Relaxed structures: Fe3CoB4

A uniaxial stress strained Fe3CoB4 along [001]. Positive strain is tensile. Indices refer to the conventional cell of the ordered crystal (Pm). The atoms and the rest of the lattice relaxed, so that the only stress is the imposed one.

Fe3CoB4 (Pm), spin-polarized, relaxed in r2SCAN (VASP):
{"group": "Pm", "cell": {"a": 3.986, "b": 2.938, "c": 5.44, "beta": 91.01}, "sites": [["B", "1a", 0.1229, 0, 0.045], ["B", "1a", 0.3753, 0, 0.5245], ["B", "1b", 0.6186, 0.5, 0.4584], ["B", "1b", 0.8878, 0.5, 0.972], ["Co", "1b", 0.1185, 0.5, 0.3277], ["Fe", "1a", 0.6231, 0, 0.1735], ["Fe", "1a", 0.8764, 0, 0.6855], ["Fe", "1b", 0.3774, 0.5, 0.8133]]}

Fe3CoB4 (Pm), -2% uniaxial strain along [001], spin-polarized, relaxed in r2SCAN (VASP):
{"group": "Pm", "cell": {"a": 4.003, "b": 2.959, "c": 5.331, "beta": 91.13}, "sites": [["B", "1a", 0.1227, 0, 0.0459], ["B", "1a", 0.3758, 0, 0.5247], ["B", "1b", 0.6179, 0.5, 0.4582], ["B", "1b", 0.8875, 0.5, 0.9713], ["Co", "1b", 0.1194, 0.5, 0.3285], ["Fe", "1a", 0.6246, 0, 0.1736], ["Fe", "1a", 0.8761, 0, 0.6844], ["Fe", "1b", 0.376, 0.5, 0.8134]]}

Fe3CoB4 (Pm), -2% uniaxial strain along [001], spin-polarized, relaxed in PBEsol (VASP):
{"group": "Pm", "cell": {"a": 3.946, "b": 2.996, "c": 5.167, "beta": 90.44}, "sites": [["B", "1a", 0.1233, 0, 0.0407], ["B", "1a", 0.3741, 0, 0.53], ["B", "1b", 0.6199, 0.5, 0.4629], ["B", "1b", 0.8822, 0.5, 0.9671], ["Co", "1b", 0.123, 0.5, 0.3257], ["Fe", "1a", 0.6265, 0, 0.1746], ["Fe", "1a", 0.8748, 0, 0.6786], ["Fe", "1b", 0.3763, 0.5, 0.8204]]}

Fe3CoB4 (Pm), -1% uniaxial strain along [001], spin-polarized, relaxed in r2SCAN (VASP):
{"group": "Pm", "cell": {"a": 3.995, "b": 2.948, "c": 5.385, "beta": 91.08}, "sites": [["B", "1a", 0.1228, 0, 0.0455], ["B", "1a", 0.3757, 0, 0.5246], ["B", "1b", 0.6183, 0.5, 0.4583], ["B", "1b", 0.8877, 0.5, 0.9717], ["Co", "1b", 0.1189, 0.5, 0.3282], ["Fe", "1a", 0.6238, 0, 0.1736], ["Fe", "1a", 0.8763, 0, 0.685], ["Fe", "1b", 0.3767, 0.5, 0.8132]]}

Fe3CoB4 (Pm), -1% uniaxial strain along [001], spin-polarized, relaxed in PBEsol (VASP):
{"group": "Pm", "cell": {"a": 3.94, "b": 2.98, "c": 5.219, "beta": 90.41}, "sites": [["B", "1a", 0.1234, 0, 0.0403], ["B", "1a", 0.3741, 0, 0.5298], ["B", "1b", 0.6198, 0.5, 0.4629], ["B", "1b", 0.8823, 0.5, 0.9676], ["Co", "1b", 0.1222, 0.5, 0.3253], ["Fe", "1a", 0.6256, 0, 0.1751], ["Fe", "1a", 0.8755, 0, 0.6792], ["Fe", "1b", 0.377, 0.5, 0.8198]]}

Fe3CoB4 (Pm), +1% uniaxial strain along [001], spin-polarized, relaxed in r2SCAN (VASP):
{"group": "Pm", "cell": {"a": 3.978, "b": 2.929, "c": 5.494, "beta": 90.95}, "sites": [["B", "1a", 0.1232, 0, 0.0446], ["B", "1a", 0.3749, 0, 0.5245], ["B", "1b", 0.6189, 0.5, 0.4585], ["B", "1b", 0.8878, 0.5, 0.9723], ["Co", "1b", 0.1183, 0.5, 0.3274], ["Fe", "1a", 0.6226, 0, 0.1735], ["Fe", "1a", 0.8764, 0, 0.6859], ["Fe", "1b", 0.3779, 0.5, 0.8133]]}

Fe3CoB4 (Pm), +1% uniaxial strain along [001], spin-polarized, relaxed in PBEsol (VASP):
{"group": "Pm", "cell": {"a": 3.927, "b": 2.95, "c": 5.325, "beta": 90.37}, "sites": [["B", "1a", 0.1239, 0, 0.0398], ["B", "1a", 0.374, 0, 0.5295], ["B", "1b", 0.6201, 0.5, 0.4628], ["B", "1b", 0.8822, 0.5, 0.9684], ["Co", "1b", 0.1208, 0.5, 0.3248], ["Fe", "1a", 0.6239, 0, 0.1759], ["Fe", "1a", 0.8766, 0, 0.68], ["Fe", "1b", 0.3784, 0.5, 0.8189]]}

Fe3CoB4 (Pm), +2% uniaxial strain along [001], spin-polarized, relaxed in r2SCAN (VASP) (doubtful):
{"group": "Pm", "cell": {"a": 3.968, "b": 2.919, "c": 5.549, "beta": 90.88}, "sites": [["B", "1a", 0.1235, 0, 0.0442], ["B", "1a", 0.3742, 0, 0.5247], ["B", "1b", 0.6191, 0.5, 0.4585], ["B", "1b", 0.8876, 0.5, 0.9723], ["Co", "1b", 0.1182, 0.5, 0.3271], ["Fe", "1a", 0.6223, 0, 0.1734], ["Fe", "1a", 0.8764, 0, 0.6859], ["Fe", "1b", 0.3786, 0.5, 0.8138]]}

Fe3CoB4 (Pm), +2% uniaxial strain along [001], spin-polarized, relaxed in PBEsol (VASP):
{"group": "Pm", "cell": {"a": 3.92, "b": 2.937, "c": 5.378, "beta": 90.35}, "sites": [["B", "1a", 0.1242, 0, 0.0396], ["B", "1a", 0.3739, 0, 0.5295], ["B", "1b", 0.6204, 0.5, 0.4627], ["B", "1b", 0.882, 0.5, 0.9686], ["Co", "1b", 0.1202, 0.5, 0.3247], ["Fe", "1a", 0.6232, 0, 0.1761], ["Fe", "1a", 0.8771, 0, 0.6803], ["Fe", "1b", 0.379, 0.5, 0.8185]]}

Fe3CoB4 (Pm), +2% uniaxial strain along [001], other dimensions held, spin-polarized, relaxed in r2SCAN (VASP):
{"group": "Pm", "cell": {"a": 3.987, "b": 2.938, "c": 5.549, "beta": 91.02}, "sites": [["B", "1a", 0.1227, 0, 0.0447], ["B", "1a", 0.3754, 0, 0.5239], ["B", "1b", 0.6183, 0.5, 0.4584], ["B", "1b", 0.8886, 0.5, 0.9728], ["Co", "1b", 0.1177, 0.5, 0.3275], ["Fe", "1a", 0.6224, 0, 0.1737], ["Fe", "1a", 0.8767, 0, 0.6866], ["Fe", "1b", 0.3781, 0.5, 0.8125]]}

Fe3CoB4 (Pm), +2% uniaxial strain along [001], other dimensions held, spin-polarized, relaxed in PBEsol (VASP):
{"group": "Pm", "cell": {"a": 3.934, "b": 2.965, "c": 5.378, "beta": 90.4}, "sites": [["B", "1a", 0.1236, 0, 0.0398], ["B", "1a", 0.3743, 0, 0.5292], ["B", "1b", 0.6198, 0.5, 0.4627], ["B", "1b", 0.8826, 0.5, 0.9688], ["Co", "1b", 0.1204, 0.5, 0.3247], ["Fe", "1a", 0.6235, 0, 0.176], ["Fe", "1a", 0.877, 0, 0.6805], ["Fe", "1b", 0.3788, 0.5, 0.8184]]}
